Relaxed structures: CdTe

A uniaxial stress strained CdTe along [110]. Positive strain is tensile. The atoms and the rest of the lattice relaxed, so that the only stress is the imposed one.

CdTe (F-43m), relaxed in SCAN+rVV10 (VASP):
{"group": "F-43m", "cell": {"a": 6.509}, "sites": [["Cd", "4a", 0, 0, 0], ["Te", "4c", 0.25, 0.25, 0.25]]}

CdTe (F-43m), +1.5% uniaxial strain along [110], relaxed in r2SCAN (our DFT code):
{"group": "Imm2", "cell": {"a": 4.638, "b": 4.707, "c": 6.489}, "sites": [["Cd", "2a", 0, 0, 0.9985], ["Te", "2b", 0, 0.5, 0.7515]]}

CdTe (F-43m), +1.5% uniaxial strain along [110], relaxed in PBEsol (our DFT code):
{"group": "Imm2", "cell": {"a": 4.588, "b": 4.657, "c": 6.424}, "sites": [["Cd", "2a", 0, 0, 0.9985], ["Te", "2b", 0, 0.5, 0.7515]]}

CdTe (F-43m), +1.5% uniaxial strain along [110], relaxed in PBEsol+D3(BJ) (VASP):
{"group": "Imm2", "cell": {"a": 4.538, "b": 4.605, "c": 6.346}, "sites": [["Cd", "2a", 0, 0, 0.9984], ["Te", "2b", 0, 0.5, 0.7516]]}

CdTe (F-43m), +1.5% uniaxial strain along [110], relaxed in SCAN+rVV10 (VASP):
{"group": "Imm2", "cell": {"a": 4.594, "b": 4.672, "c": 6.444}, "sites": [["Cd", "2a", 0, 0, 0.9978], ["Te", "2b", 0, 0.5, 0.7522]]}

CdTe (F-43m), +1.5% uniaxial strain along [110], relaxed in r2SCAN+D4 (our DFT code):
{"group": "Imm2", "cell": {"a": 4.618, "b": 4.686, "c": 6.46}, "sites": [["Cd", "2a", 0, 0, 0.9985], ["Te", "2b", 0, 0.5, 0.7515]]}

CdTe (F-43m), +1.5% uniaxial strain along [110], relaxed in LDA (CP2K):
{"group": "Imm2", "cell": {"a": 4.56, "b": 4.63, "c": 6.386}, "sites": [["Cd", "2a", 0, 0, 0.9985], ["Te", "2b", 0, 0.5, 0.7515]]}

CdTe (F-43m), +3% uniaxial strain along [110], relaxed in r2SCAN (our DFT code):
{"group": "Imm2", "cell": {"a": 4.639, "b": 4.776, "c": 6.42}, "sites": [["Cd", "2a", 0, 0, 0.9971], ["Te", "2b", 0, 0.5, 0.7529]]}

CdTe (F-43m), +3% uniaxial strain along [110], relaxed in PBEsol (our DFT code):
{"group": "Imm2", "cell": {"a": 4.589, "b": 4.726, "c": 6.355}, "sites": [["Cd", "2a", 0, 0, 0.997], ["Te", "2b", 0, 0.5, 0.753]]}

CdTe (F-43m), +3% uniaxial strain along [110], relaxed in PBEsol+D3(BJ) (VASP):
{"group": "Imm2", "cell": {"a": 4.54, "b": 4.673, "c": 6.271}, "sites": [["Cd", "2a", 0, 0, 0.9968], ["Te", "2b", 0, 0.5, 0.7532]]}

CdTe (F-43m), +3% uniaxial strain along [110], relaxed in SCAN+rVV10 (VASP):
{"group": "Imm2", "cell": {"a": 4.588, "b": 4.741, "c": 6.373}, "sites": [["Cd", "2a", 0, 0, 0.9962], ["Te", "2b", 0, 0.5, 0.7538]]}

CdTe (F-43m), +3% uniaxial strain along [110], relaxed in r2SCAN+D4 (our DFT code):
{"group": "Imm2", "cell": {"a": 4.62, "b": 4.756, "c": 6.388}, "sites": [["Cd", "2a", 0, 0, 0.003], ["Te", "2b", 0, 0.5, 0.247]]}

CdTe (F-43m), +3% uniaxial strain along [110], relaxed in LDA (CP2K):
{"group": "Imm2", "cell": {"a": 4.559, "b": 4.698, "c": 6.319}, "sites": [["Cd", "2a", 0, 0, 0.9969], ["Te", "2b", 0, 0.5, 0.7531]]}

CdTe (F-43m), +4.5% uniaxial strain along [110], relaxed in r2SCAN (our DFT code):
{"group": "Imm2", "cell": {"a": 4.641, "b": 4.846, "c": 6.347}, "sites": [["Cd", "2a", 0, 0, 0.9957], ["Te", "2b", 0, 0.5, 0.7543]]}

CdTe (F-43m), +4.5% uniaxial strain along [110], relaxed in PBEsol (our DFT code):
{"group": "Imm2", "cell": {"a": 4.591, "b": 4.795, "c": 6.283}, "sites": [["Cd", "2a", 0, 0, 0.0044], ["Te", "2b", 0, 0.5, 0.2456]]}

CdTe (F-43m), +4.5% uniaxial strain along [110], relaxed in PBEsol+D3(BJ) (VASP):
{"group": "Imm2", "cell": {"a": 4.544, "b": 4.741, "c": 6.193}, "sites": [["Cd", "2a", 0, 0, 0.9952], ["Te", "2b", 0, 0.5, 0.7548]]}

CdTe (F-43m), +4.5% uniaxial strain along [110], relaxed in SCAN+rVV10 (VASP):
{"group": "Imm2", "cell": {"a": 4.591, "b": 4.81, "c": 6.303}, "sites": [["Cd", "2a", 0, 0, 0.9952], ["Te", "2b", 0, 0.5, 0.7548]]}

CdTe (F-43m), +4.5% uniaxial strain along [110], relaxed in r2SCAN+D4 (our DFT code):
{"group": "Imm2", "cell": {"a": 4.623, "b": 4.825, "c": 6.313}, "sites": [["Cd", "2a", 0, 0, 0.9956], ["Te", "2b", 0, 0.5, 0.7544]]}

CdTe (F-43m), +4.5% uniaxial strain along [110], relaxed in LDA (CP2K):
{"group": "Imm2", "cell": {"a": 4.56, "b": 4.767, "c": 6.249}, "sites": [["Cd", "2a", 0, 0, 0.0045], ["Te", "2b", 0, 0.5, 0.2455]]}

CdTe (F-43m), +4.5% uniaxial strain along [110], other dimensions held, relaxed in r2SCAN (our DFT code):
{"group": "Imm2", "cell": {"a": 4.637, "b": 4.846, "c": 6.558}, "sites": [["Cd", "2a", 0, 0, 0.9962], ["Te", "2b", 0, 0.5, 0.7538]]}

CdTe (F-43m), +4.5% uniaxial strain along [110], other dimensions held, relaxed in PBEsol (our DFT code):
{"group": "Imm2", "cell": {"a": 4.589, "b": 4.795, "c": 6.489}, "sites": [["Cd", "2a", 0, 0, 0.0039], ["Te", "2b", 0, 0.5, 0.2461]]}

CdTe (F-43m), +4.5% uniaxial strain along [110], other dimensions held, relaxed in PBEsol+D3(BJ) (VASP):
{"group": "Imm2", "cell": {"a": 4.537, "b": 4.741, "c": 6.417}, "sites": [["Cd", "2a", 0, 0, 0.9956], ["Te", "2b", 0, 0.5, 0.7544]]}

CdTe (F-43m), +4.5% uniaxial strain along [110], other dimensions held, relaxed in SCAN+rVV10 (VASP):
{"group": "Imm2", "cell": {"a": 4.603, "b": 4.81, "c": 6.51}, "sites": [["Cd", "2a", 0, 0, 0.996], ["Te", "2b", 0, 0.5, 0.754]]}

CdTe (F-43m), +4.5% uniaxial strain along [110], other dimensions held, relaxed in r2SCAN+D4 (our DFT code):
{"group": "Imm2", "cell": {"a": 4.617, "b": 4.825, "c": 6.529}, "sites": [["Cd", "2a", 0, 0, 0.996], ["Te", "2b", 0, 0.5, 0.754]]}

CdTe (F-43m), +4.5% uniaxial strain along [110], other dimensions held, relaxed in LDA (CP2K):
{"group": "Imm2", "cell": {"a": 4.561, "b": 4.767, "c": 6.451}, "sites": [["Cd", "2a", 0, 0, 0.996], ["Te", "2b", 0, 0.5, 0.754]]}
